Trigonal SbB3P2As2 from first principles

This crystal was derived from AlB3P2As2 (P3m1; itself made from BP by substitution) by replacing Al by Sb.

Method
Structure relaxed by r2SCAN in our DFT code. Relaxed separately: the hybrid HSE06 (our DFT code) and PBEsol (our DFT code).

Computing times, on virtual CPUs of a shared AMD EPYC server
Method | k-points | One run
r2SCAN (our DFT code) | 13×13×3 | 77 s on 1 CPU
r2SCAN (VASP) | 13×13×3 | not given
PBEsol (our DFT code) | 13×13×3 | 35 s on 1 CPU
r2SCAN+D3(BJ)-ATM+SOC (our DFT code) | 13×13×3 | 2.5 min on 1 CPU
rMS-RPBEl (VASP) | 13×13×3 | not given
HSE06 (our DFT code) | 11×11×3 | 69 s on 6 CPUs
RPA@r2SCAN (VASP) | n/a | not given
One run is the wall time to compute the 8-atom cell from scratch, at fixed geometry with those k-points, plus any analysis of its bands, orbitals and charges, which differs between methods. The RPA's time for a cell covers about twenty starts of its program, on the primitive cell and several k-meshes, which count as one run.

An atom moved by 0.8 Å as the cell relaxed, so its bonds may not be those that it was built with. The cell's proportions changed by 23% as it relaxed. A machine-learned potential finds that this structure, once disturbed, distorts and gains at least 39 meV per atom. The formation energy's elemental references include orthorhombic P. HSE06 tends to make a metal's bands too wide and its moments too large, so a GGA is often nearer to measurement. The density of states is a broadened average over interpolated bands, and can be 20% or more from the value at the Fermi level itself.

Properties
Formation energy (eV/atom): r2SCAN gives −0.129, HSE06 gives −0.132, PBEsol gives −0.115
Volume per atom (Å³): r2SCAN gives 15.86, HSE06 gives 15.61, PBEsol gives 15.36
Bulk modulus (GPa): HSE06 gives 84, PBEsol gives 94
Density of states at E_F (states/eV per atom): r2SCAN gives 0.11, HSE06 gives 0.10, PBEsol gives 0.13

It has no band gap in r2SCAN, and the states at the Fermi level are mainly Sb p and As p. It has none in HSE06 either. The tight-binding model GFN1-xTB disagrees on the bulk modulus, giving 133 GPa.

Stability
At 0 K, r2SCAN finds no imaginary vibration at the zone centre, though the machine-learned potential SevenNet-l3i5 finds it unstable against strain. The RPA's numerical error is about 5 meV per atom in a crystal with a clear gap and 15 in one without, or at times three times that, so it doesn't resolve smaller differences. In RPA@r2SCAN (VASP), at the r2SCAN geometry, this crystal's formation energy from the elements is −0.161 eV/atom.

Structure
The crystal is trigonal, P3m1 (No. 156), with a = 3.234 Å, c = 14.005 Å. Its sites are B 1a (0, 0, 0.9371), 1b (1/3, 2/3, 0.7484), 1a (0, 0, 0.5606); Sb 1b (1/3, 2/3, 0.3180); P 1b (1/3, 2/3, 0.8908), 1a (0, 0, 0.7017); As 1b (1/3, 2/3, 0.5081), 1a (0, 0, 0.0854).